Crystal record: HfVP (P-62m)

HfVP was built from NbVP (P-62m) by replacing Nb by Hf.

Structure relaxed by PBEsol in our DFT code. Also run on that structure: the hybrid HSE06 (our DFT code). Relaxed separately: the machine-learned potential MACE-MPA-0 and r2SCAN (our DFT code).

Computing times, on virtual CPUs of a shared AMD EPYC server
Method | k-points | One run
PBEsol (our DFT code) | 6×6×10 | 84 s on 1 CPU
r2SCAN (our DFT code) | 6×6×10 | 2 min on 1 CPU
MGGAC (VASP) | 6×6×10 | not given
HSE06 (our DFT code) | 6×6×10 | 89 s on 16 CPUs
HISS (our DFT code) | 6×6×10 | 61 s on 16 CPUs
MACE-MPA-0 | n/a | under 1 s on 1 CPU
PBEsol+DMFT (w2dynamics) | 14×8×8 | not given
One run is the wall time to compute the 9-atom cell from scratch, at fixed geometry with those k-points, plus any analysis of its bands, orbitals and charges, which differs between methods. DMFT's k-points and times are for primitive cells, which can have fewer atoms, and one run covers its bands and all the iterations of its loop.

The formation energy's elemental references include orthorhombic P. HSE06 tends to make a metal's bands too wide and its moments too large, so a GGA is often nearer to measurement. The density of states is a broadened average over interpolated bands, and can be 20% or more from the value at the Fermi level itself. Bulk HfVP was computed with parallel spins. At its relaxed geometry under PBEsol, one antiparallel start ends within 15 meV per magnetic atom, so the true order is left open.

The crystal is hexagonal (P-62m). Its primitive cell in POSCAR format:
HfVP
1.0
6.6346 0 0
-3.3173 5.7457 0
0 0 3.4506
P V Hf
3 3 3
Direct
0 0 0
0.3333 0.6667 0.5
0.6667 0.3333 0.5
0.7518 0 0.5
0.2482 0.2482 0.5
0 0.7518 0.5
0.4074 0 0
0.5926 0.5926 0
0 0.4074 0

Property | Method and value
Formation energy (eV/atom) | PBEsol gives −1.073, MACE-MPA-0 gives −1.024
Spin moment per atom (μB) | PBEsol gives 0.25, HSE06 gives 0.49, r2SCAN gives 0.44
Volume per atom (Å³) | PBEsol gives 14.62, MACE-MPA-0 gives 14.93
Bulk modulus (GPa) | PBEsol gives 185, MACE-MPA-0 gives 192
Density of states at E_F (states/eV per atom) | PBEsol gives 0.94, HSE06 gives 0.19, r2SCAN gives 0.32
Shear modulus (GPa) | PBEsol gives 107, MACE-MPA-0 gives 110
Debye temperature from elasticity (K) | PBEsol gives 446, MACE-MPA-0 gives 453

It has no band gap in PBEsol, and the states at the Fermi level are mainly V d. It has none in HSE06 or HISS either. LDA in the program Quantum ESPRESSO disagrees on the spin moment per atom, giving 0.00 μB. Dynamical mean-field theory (PBEsol+DMFT in w2dynamics; U = 4.9 eV and J = 0.64 eV on V d; a static U of 2 eV on P p) describes the paramagnet at 600 K. Such results depend on U and J, and some true Mott insulators stay metals. The paramagnet is a metal whose quasiparticles are damped, so its mass enhancement is rough. It has a mass enhancement of 1.5 and no large unscreened d moment.

At 0 K, PBEsol finds no imaginary vibration at the zone centre.